ZrPdGe (F-43m)

This crystal was modelled from ZrPdSn (F-43m) by replacing Sn by Ge.

The geometry is from PBEsol (VASP, 500 eV cutoff) under symmetry constraints. Values from the machine-learned potential PET-OMAD-S and r2SCAN (VASP) follow a separate relaxation.

Computing times, on virtual CPUs of a shared Intel Xeon server
Method | k-points | One run
PBEsol (VASP) | 10×10×10 | 26 s on 1 CPU
r2SCAN (VASP) | 10×10×10 | 85 s on 1 CPU
PET-OMAD-S | n/a | under 1 s on 1 CPU
One run is the wall time to compute the 3-atom cell from scratch, at fixed geometry with those k-points, plus any analysis of its bands, orbitals and charges, which differs between methods.

The thermal expansion is from quasi-harmonic theory to first order, for the perfect crystal. Against 85 measured crystals, PBEsol's mean coefficient was typically 8% off in insulators and 12% in metals, mostly too low, and one time in ten a quarter off or more. The phonons were computed in supercells, with k-meshes of their own. The learned potential's expansion is only a rough guide: typically 10% off PBEsol's, and at times a third or more.

The crystal is cubic, F-43m (No. 216), with a = 6.093 Å. Its sites are Zr 4b (0, 0, 1/2); Pd 4c (1/4, 1/4, 1/4); Ge 4a (0, 0, 0).

Property | Method and value
Band gap (eV) | PBEsol gives 0.68, r2SCAN gives 0.75
Formation energy (eV/atom) | PBEsol gives −0.825, PET-OMAD-S gives −0.823, r2SCAN gives −0.863
Volume per atom (Å³) | PBEsol gives 18.85, PET-OMAD-S gives 18.83, r2SCAN gives 19.25
Mean linear thermal expansion coefficient at 300 K (10⁻⁶/K) | PBEsol gives 7.60, PET-OMAD-S gives 7.63

In PBEsol the gap is indirect; the valence edge is mainly Zr d and Pd p; the conduction edge is mainly Pd d and Zr d. In GPAW, PBEsol gives a band gap of 0.00 eV.

At 0 K, PBEsol finds no imaginary vibration at the zone centre.